Relaxed structures: ZrTa2C3

In ZrTa2C3, one Zr atom in 4 was replaced by Sc, Mn or Hf. All runs used one cell of 24 atoms, in which the atoms and the lattice relaxed.

Sc substituting for Zr in ZrTa2C3 (P-3m1), 1 in 4, relaxed in PBEsol (VASP):
{"group": "P-3m1", "cell": {"a": 6.362, "c": 7.831}, "sites": [["C", "1b", 0, 0, 0.5], ["C", "2d", "1/3", "2/3", 0.822], ["C", "3f", 0, 0.5, 0.5], ["C", "6i", 0.1663, 0.3327, 0.1782], ["Sc", "1a", 0, 0, 0], ["Ta", "2d", "1/3", "2/3", 0.3404], ["Ta", "6i", 0.1661, 0.3322, 0.6634], ["Zr", "3e", 0, 0.5, 0]]}

Mn substituting for Zr in ZrTa2C3 (P-3m1), 1 in 4, spin-polarized, relaxed in PBEsol (VASP):
{"group": "P-3m1", "cell": {"a": 6.321, "c": 7.789}, "sites": [["C", "1b", 0, 0, 0.5], ["C", "2d", "1/3", "2/3", 0.8231], ["C", "3f", 0, 0.5, 0.5], ["C", "6i", 0.1612, 0.3224, 0.1729], ["Mn", "1a", 0, 0, 0], ["Ta", "2d", "1/3", "2/3", 0.3417], ["Ta", "6i", 0.1656, 0.3311, 0.6646], ["Zr", "3e", 0, 0.5, 0]]}

Hf substituting for Zr in ZrTa2C3 (P-3m1), 1 in 4, relaxed in PBEsol (VASP):
{"group": "P-3m1", "cell": {"a": 6.372, "c": 7.815}, "sites": [["C", "1b", 0, 0, 0.5], ["C", "2d", "1/3", "2/3", 0.8217], ["C", "3f", 0, 0.5, 0.5], ["C", "6i", 0.1656, 0.3312, 0.1769], ["Hf", "1a", 0, 0, 0], ["Ta", "2d", "1/3", "2/3", 0.338], ["Ta", "6i", 0.1667, 0.3334, 0.6621], ["Zr", "3e", 0, 0.5, 0]]}
